Magnetic moments of CsRb2Ni3F9 (R-3m)

The starting structure is that of CsNiF3 (R-3m), with the Cs on one of its sites replaced by Rb.

VASP relaxed the atoms and the lattice in PBE+U, with PBE PAW potentials (F, Ni_pv, Rb_sv, Cs_sv), a 520 eV cutoff, Gaussian smearing of 0.05 eV, U = 6.2 eV on Ni d and 5×5×5 k-points along the computed cell's own vectors. r2SCAN was run once at that geometry, with no U, from the same starting spins. The spins are collinear and spin–orbit coupling is left out, so no moment has an orbital part. An atom's moment is the part within a sphere round it, so the atoms' moments needn't add up to the cell's. In a test, such moments on V to Ni lay typically 0.2 to 0.4 μB from measured ordered moments. In a test, a search of spin orders like the one below ended with antiparallel spins for three in four known antiferromagnets, and with parallel ones for seven in eight ferromagnets.

Computing times, on virtual CPUs of a shared server
Method | k-points | Work | Runs | Total CPU time
PBE+U (VASP) | 5×5×5 | 1 cell of 15 atoms, relaxed | 6 | 2.9 h
r2SCAN (VASP) | 5×5×5 | 1 cell of 15 atoms, fixed geometry | 1 | 2 h
A total includes any relaxation, mostly from another method's geometry, and further runs for band edges, spin states, other properties or references, whose cells and meshes can differ.

The PBE+U formation energy is against the pure elements, each relaxed by the same method but with no U on Ni. It includes the fitted corrections of Wang et al. (2021) that the Materials Project uses: −0.462 eV for each F and −2.541 eV for each Ni. In a test on known compounds, such values lay typically 0.05 eV per atom from measured enthalpies, and over 0.18 in one case of ten. It doesn't show whether the crystal is stable against other compounds.

The crystal is trigonal (R-3m). Its 15-atom cell in POSCAR format:
CsRb2Ni3F9
1.0
-6.0826 0 0
3.0413 -5.2677 0
3.0413 1.7559 7.483
F Ni Rb Cs
9 3 2 1
Direct
0 0.5 0
0.5 0.5 0
0.5 0 0
0.0295 0.7342 0.3248
0.5906 0.2953 0.3248
0.0295 0.2953 0.3248
0.9705 0.7047 0.6752
0.9705 0.2658 0.6752
0.4094 0.7047 0.6752
0 0.5 0.5
0.2396 0.6198 0.8594
0.7604 0.3802 0.1406
0.571 0.7855 0.3566
0.429 0.2145 0.6434
0 0 0

Spin moments in μB, in the same order of atoms:
PBE+U: 0.00 0.00 0.00 0.00 0.00 0.00 0.05 0.05 0.05 1.82 1.83 −1.83 0.00 0.00 0.00
r2SCAN: 0.00 0.00 0.00 0.00 0.00 0.00 0.08 0.08 0.08 1.74 1.74 −1.74 0.00 0.00 0.00

Net spin moment of the 15-atom cell: PBE+U gives 2.00 μB, r2SCAN gives 1.99 μB
Formation energy: PBE+U gives −2.632 eV/atom
Volume: PBE+U gives 15.98 Å³ per atom

In PBE+U the state given has antiparallel spins that don't cancel, and a gap at the computed k-points. Its spins started with sizes of 3 μB on Ni. The crystal was first relaxed from a start with parallel spins, and two other patterns of signs were then tried at that geometry. The lower lay 12 meV per atom of Ni below the first state, so it was relaxed in its turn and is the one given. The first had parallel spins, with a net moment of 6.00 μB for this cell. An order that wasn't tried may lie lower. The relaxation kept the symmetry of the atoms and their starting spins. Any distortions of under 0.02 Å were then averaged out.